Relaxed structures: CdZn4O5

Biaxial strain was applied to CdZn4O5 in the (001) plane. Positive strain is tensile. The atoms and the rest of the lattice relaxed, so that the only stress is the imposed one.

CdZn4O5 (I4/mmm), -2% biaxial strain in the (001) plane, relaxed in HSE06 (VASP):
{"group": "I4/mmm", "cell": {"a": 3.062, "c": 22.312}, "sites": [["Cd", "2b", 0, 0, 0.5], ["O", "2a", 0, 0, 0], ["O", "4e", 0, 0, 0.2024], ["O", "4e", 0, 0, 0.3918], ["Zn", "4e", 0, 0, 0.1073], ["Zn", "4e", 0, 0, 0.2973]]}

CdZn4O5 (I4/mmm), -2% biaxial strain in the (001) plane, relaxed in PBEsol (VASP):
{"group": "I4/mmm", "cell": {"a": 3.058, "c": 22.178}, "sites": [["Cd", "2b", 0, 0, 0.5], ["O", "2a", 0, 0, 0], ["O", "4e", 0, 0, 0.2023], ["O", "4e", 0, 0, 0.3919], ["Zn", "4e", 0, 0, 0.107], ["Zn", "4e", 0, 0, 0.2973]]}

CdZn4O5 (I4/mmm), -2% biaxial strain in the (001) plane, relaxed in r2SCAN (VASP):
{"group": "I4/mmm", "cell": {"a": 3.064, "c": 22.19}, "sites": [["Cd", "2b", 0, 0, 0.5], ["O", "2a", 0, 0, 0], ["O", "4e", 0, 0, 0.2024], ["O", "4e", 0, 0, 0.3917], ["Zn", "4e", 0, 0, 0.1071], ["Zn", "4e", 0, 0, 0.2973]]}

CdZn4O5 (I4/mmm), -1% biaxial strain in the (001) plane, relaxed in HSE06 (VASP):
{"group": "I4/mmm", "cell": {"a": 3.093, "c": 22.034}, "sites": [["Cd", "2b", 0, 0, 0.5], ["O", "2a", 0, 0, 0], ["O", "4e", 0, 0, 0.2023], ["O", "4e", 0, 0, 0.3919], ["Zn", "4e", 0, 0, 0.107], ["Zn", "4e", 0, 0, 0.2973]]}

CdZn4O5 (I4/mmm), -1% biaxial strain in the (001) plane, relaxed in PBEsol (VASP):
{"group": "I4/mmm", "cell": {"a": 3.09, "c": 21.911}, "sites": [["Cd", "2b", 0, 0, 0.5], ["O", "2a", 0, 0, 0], ["O", "4e", 0, 0, 0.2022], ["O", "4e", 0, 0, 0.3919], ["Zn", "4e", 0, 0, 0.1067], ["Zn", "4e", 0, 0, 0.2973]]}

CdZn4O5 (I4/mmm), -1% biaxial strain in the (001) plane, relaxed in r2SCAN (VASP):
{"group": "I4/mmm", "cell": {"a": 3.095, "c": 21.932}, "sites": [["Cd", "2b", 0, 0, 0.5], ["O", "2a", 0, 0, 0], ["O", "4e", 0, 0, 0.2023], ["O", "4e", 0, 0, 0.3917], ["Zn", "4e", 0, 0, 0.1069], ["Zn", "4e", 0, 0, 0.2972]]}

CdZn4O5 (I4/mmm), +1% biaxial strain in the (001) plane, relaxed in HSE06 (VASP):
{"group": "I4/mmm", "cell": {"a": 3.156, "c": 21.535}, "sites": [["Cd", "2b", 0, 0, 0.5], ["O", "2a", 0, 0, 0], ["O", "4e", 0, 0, 0.2021], ["O", "4e", 0, 0, 0.3922], ["Zn", "4e", 0, 0, 0.1062], ["Zn", "4e", 0, 0, 0.2973]]}

CdZn4O5 (I4/mmm), +1% biaxial strain in the (001) plane, relaxed in PBEsol (VASP):
{"group": "I4/mmm", "cell": {"a": 3.152, "c": 21.417}, "sites": [["Cd", "2b", 0, 0, 0.5], ["O", "2a", 0, 0, 0], ["O", "4e", 0, 0, 0.202], ["O", "4e", 0, 0, 0.3921], ["Zn", "4e", 0, 0, 0.1059], ["Zn", "4e", 0, 0, 0.2972]]}

CdZn4O5 (I4/mmm), +1% biaxial strain in the (001) plane, relaxed in r2SCAN (VASP):
{"group": "I4/mmm", "cell": {"a": 3.158, "c": 21.436}, "sites": [["Cd", "2b", 0, 0, 0.5], ["O", "2a", 0, 0, 0], ["O", "4e", 0, 0, 0.2021], ["O", "4e", 0, 0, 0.3919], ["Zn", "4e", 0, 0, 0.1063], ["Zn", "4e", 0, 0, 0.2972]]}

CdZn4O5 (I4/mmm), +2% biaxial strain in the (001) plane, relaxed in HSE06 (VASP):
{"group": "I4/mmm", "cell": {"a": 3.187, "c": 21.314}, "sites": [["Cd", "2b", 0, 0, 0.5], ["O", "2a", 0, 0, 0], ["O", "4e", 0, 0, 0.202], ["O", "4e", 0, 0, 0.3923], ["Zn", "4e", 0, 0, 0.1059], ["Zn", "4e", 0, 0, 0.2973]]}

CdZn4O5 (I4/mmm), +2% biaxial strain in the (001) plane, relaxed in PBEsol (VASP):
{"group": "I4/mmm", "cell": {"a": 3.183, "c": 21.2}, "sites": [["Cd", "2b", 0, 0, 0.5], ["O", "2a", 0, 0, 0], ["O", "4e", 0, 0, 0.2019], ["O", "4e", 0, 0, 0.3921], ["Zn", "4e", 0, 0, 0.1056], ["Zn", "4e", 0, 0, 0.2972]]}

CdZn4O5 (I4/mmm), +2% biaxial strain in the (001) plane, relaxed in r2SCAN (VASP):
{"group": "I4/mmm", "cell": {"a": 3.189, "c": 21.223}, "sites": [["Cd", "2b", 0, 0, 0.5], ["O", "2a", 0, 0, 0], ["O", "4e", 0, 0, 0.202], ["O", "4e", 0, 0, 0.3919], ["Zn", "4e", 0, 0, 0.106], ["Zn", "4e", 0, 0, 0.2971]]}

CdZn4O5 (I4/mmm), +2% biaxial strain in the (001) plane, other dimensions held, relaxed in HSE06 (VASP):
{"group": "I4/mmm", "cell": {"a": 3.187, "c": 21.727}, "sites": [["Cd", "2b", 0, 0, 0.5], ["O", "2a", 0, 0, 0], ["O", "4e", 0, 0, 0.2023], ["O", "4e", 0, 0, 0.3918], ["Zn", "4e", 0, 0, 0.1069], ["Zn", "4e", 0, 0, 0.2972]]}

CdZn4O5 (I4/mmm), +2% biaxial strain in the (001) plane, other dimensions held, relaxed in PBEsol (VASP):
{"group": "I4/mmm", "cell": {"a": 3.183, "c": 21.655}, "sites": [["Cd", "2b", 0, 0, 0.5], ["O", "2a", 0, 0, 0], ["O", "4e", 0, 0, 0.2022], ["O", "4e", 0, 0, 0.3917], ["Zn", "4e", 0, 0, 0.1066], ["Zn", "4e", 0, 0, 0.2971]]}

CdZn4O5 (I4/mmm), +2% biaxial strain in the (001) plane, other dimensions held, relaxed in r2SCAN (VASP):
{"group": "I4/mmm", "cell": {"a": 3.189, "c": 21.683}, "sites": [["Cd", "2b", 0, 0, 0.5], ["O", "2a", 0, 0, 0], ["O", "4e", 0, 0, 0.2024], ["O", "4e", 0, 0, 0.3914], ["Zn", "4e", 0, 0, 0.107], ["Zn", "4e", 0, 0, 0.297]]}
